Orthorhombic W2IrRh from first principles

The starting structure is a calculated one from the Alexandria database (agm003192577).

How was it computed?
r2SCAN: meta-GGA DFT (our DFT code), gave the structure
PBEsol: plane-wave DFT (our DFT code), relaxed for itself

Computing times, on virtual CPUs of a shared AMD EPYC server
Method | k-points | One run
r2SCAN (our DFT code) | 8×8×13 | 54 s on 1 CPU
PBEsol (our DFT code) | 8×8×13 | 32 s on 1 CPU
rSCAN (GPAW) | 8×8×13 | not given
HSE06 (our DFT code) | 7×7×11 | 53 s on 4 CPUs
HISS (our DFT code) | 7×7×11 | 37 s on 4 CPUs
PBEsol+DMFT (w2dynamics) | 16×10×10 | not given
One run is the wall time to compute the 4-atom cell from scratch, at fixed geometry with those k-points, plus any analysis of its bands, orbitals and charges, which differs between methods. DMFT's k-points and times are for primitive cells, which can have fewer atoms, and one run covers its bands and all the iterations of its loop.

The plasma energy is the unscreened one, from the bands' slopes on the Fermi surface, which was sampled on a fine grid of its own, and not on the k-mesh. It is not the plasmon's energy, which is shifted by transitions between bands. Among metals that have been measured, Drude fits to optical data mostly come within 10% of such values for simple and noble metals. They are up to about 40% lower for transition metals and their compounds, and lower still for strongly correlated ones. The mean over directions is a root mean square. Spin-orbit coupling can matter with Ir and W: in tests on metals with 5d elements, it lowered the plasma energy by 5% typically and 17% at most. The resistivity is only the part that phonons cause in a perfect, ordered crystal, by the Boltzmann equation with harmonic phonons and no thermal expansion. In tests, half of 74 compounds measured 1.1 to 2 times r2SCAN's value, or 1.2 to 2.1 times PBEsol's, in part from their defects. A quarter measured more, carbides often several times as much, and a few about a third less than was computed. Spin-orbit coupling is left out, and can matter with Ir or W: in tests with Ta, W, Re, Ir and Pt, leaving it out put the resistivity 4 to 36% low. The mean over directions is the inverse of the mean conductivity, and is near a polycrystal's value.

Where are the atoms?
data_W2IrRh
_symmetry_space_group_name_H-M 'Cmmm'
_symmetry_Int_Tables_number 65
_cell_length_a 5.495
_cell_length_b 7.809
_cell_length_c 2.753
_cell_angle_alpha 90
_cell_angle_beta 90
_cell_angle_gamma 90
loop_
_atom_site_label
_atom_site_fract_x
_atom_site_fract_y
_atom_site_fract_z
Rh1 0 0.5 0.5
W1 0.25 0.25 0
Ir1 0 0 0.5

What is known of its stability?
At 0 K, r2SCAN finds no imaginary vibration in a supercell of 180 atoms.

What does the calculation predict?
Property | Method and value
Formation energy (eV/atom) | r2SCAN gives −0.230, PBEsol gives −0.248
Volume per atom (Å³) | r2SCAN gives 14.76, PBEsol gives 14.59
Resistivity from phonons at 300 K (mean over directions), in μΩ cm | r2SCAN gives 7.8, PBEsol gives 7.2
Drude plasma energy (mean over directions), in eV | r2SCAN gives 7.12, PBEsol gives 7.19

It has no band gap in r2SCAN. It has none in HSE06 or HISS either. Dynamical mean-field theory (PBEsol+DMFT in w2dynamics; U = 4.5 eV and J = 0.67 eV on Rh d) describes the paramagnet at 600 K. Such results depend on U and J. The paramagnet is a Fermi liquid. It has a mass enhancement of 1.0 and no large unscreened d moment.